Ag5PS4 (Cmc21)

This crystal was built from Ag5SbS4 (Cmc21) by replacing Sb by P.

Method
PBEsol: plane-wave DFT (VASP), gave the structure
HSEsol: hybrid DFT (VASP), at the PBEsol geometry
MACE-MPA-0: machine-learned potential, relaxed for itself
TPSS: meta-GGA DFT (VASP), at the PBEsol geometry

Computing times, on virtual CPUs of a shared server
Method | k-points | One run
PBEsol (VASP) | 3×3×3 | 3.3 min on 2 CPUs
TPSS (VASP) | 3×3×3 | 4.1 min on 8 CPUs
HSEsol (VASP) | 2×2×2 | 12 min on 12 CPUs
MACE-MPA-0 | n/a | under 1 s on 1 CPU
One run is the wall time to compute the 20-atom cell from scratch, at fixed geometry with those k-points, plus any analysis of its bands, orbitals and charges, which differs between methods.

The formation energy's elemental references include orthorhombic P and the S8 molecule.

Structure
data_Ag5PS4
_symmetry_space_group_name_H-M 'Cmc21'
_symmetry_Int_Tables_number 36
_cell_length_a 7.429
_cell_length_b 11.747
_cell_length_c 8.888
_cell_angle_alpha 90
_cell_angle_beta 90
_cell_angle_gamma 90
loop_
_atom_site_label
_atom_site_fract_x
_atom_site_fract_y
_atom_site_fract_z
S1 0.2181 0.2698 0.2305
S2 0 0.5078 0.2989
S3 0 0.0253 0.4818
Ag1 0.1962 0.0545 0.1796
Ag2 0.311 0.1293 0.4825
Ag3 0 0.1537 0.8426
P1 0 0.3295 0.366

P has 3 S at 2.14 to 2.18 Å.

Properties
Property | Method and value
Band gap (eV) | PBEsol gives 0.74, HSEsol gives 1.70, TPSS gives 0.87
Formation energy (eV/atom) | PBEsol gives −0.083, MACE-MPA-0 gives −0.071
Volume per atom (Å³) | PBEsol gives 19.39, MACE-MPA-0 gives 22.65
Bulk modulus (GPa) | MACE-MPA-0 gives 16
Harmonic-mean electron mass (m_e) | PBEsol gives 0.251
Harmonic-mean hole mass (m_e) | PBEsol gives 0.72

In PBEsol the gap is direct; the valence edge is mainly S p and Ag d.

Stability
At 0 K, MACE-MPA-0 finds no imaginary vibration in a supercell of 80 atoms.